Cubic Pt6Ag2B from first principles

Pt6Ag2B was built from Pd6Ag2B (I4/mmm) by replacing Pd by Pt.

Method
Our DFT code relaxed the cell in r2SCAN, with our DFT code's soft PAW datasets, plane waves to 500 eV, Gaussian smearing of 0.1 eV. That geometry also served for the hybrid HSE06 (our DFT code). A copy was also relaxed with PBEsol (our DFT code).

Computing times, on virtual CPUs of a shared AMD EPYC server
Method | k-points | One run
r2SCAN (our DFT code) | 8×8×8 | 51 s on 1 CPU
PBEsol (our DFT code) | 8×8×8 | 26 s on 1 CPU
SCAN (GPAW) | 8×8×8 | not given
HSE06 (our DFT code) | 8×8×8 | 42 s on 12 CPUs
One run is the wall time to compute the 9-atom cell from scratch, at fixed geometry with those k-points, plus any analysis of its bands, orbitals and charges, which differs between methods.

The resistivity is only the part that phonons cause in a perfect, ordered crystal, by the Boltzmann equation with harmonic phonons and no thermal expansion. In tests, half of 74 compounds measured 1.1 to 2 times r2SCAN's value, or 1.2 to 2.1 times PBEsol's, in part from their defects. A quarter measured more, carbides often several times as much, and a few about a third less than was computed. Spin-orbit coupling is left out, and can matter with Pt: in tests with Ta, W, Re, Ir and Pt, leaving it out put the resistivity 4 to 36% low. HSE06 tends to make a metal's bands too wide and its moments too large, so a GGA is often nearer to measurement. The density of states is a broadened average over interpolated bands, and can be 20% or more from the value at the Fermi level itself.

Properties
Property | r2SCAN | HSE06 | PBEsol
Formation energy (eV/atom) | −0.128 | n/a | −0.098
Volume per atom (Å³) | 14.96 | n/a | 14.65
Resistivity from phonons at 300 K (mean over directions), in μΩ cm | 21.5 | n/a | 18.0
Bulk modulus (GPa) | n/a | n/a | 231
Density of states at E_F (states/eV per atom) | 0.82 | 0.66 | 0.85
Highest phonon at Γ (cm⁻¹) | n/a | n/a | 586

It has no band gap in r2SCAN, and the states at the Fermi level are mainly Pt d. It has none in HSE06 either.

Stability
At 0 K, r2SCAN finds no imaginary vibration in a supercell of 72 atoms.

Structure
Cubic, Fm-3m (No. 225), with a = 8.137 Å
B 4a (0, 0, 0)
Pt 24e (0, 0, 0.258)
Ag 8c (1/4, 1/4, 1/4)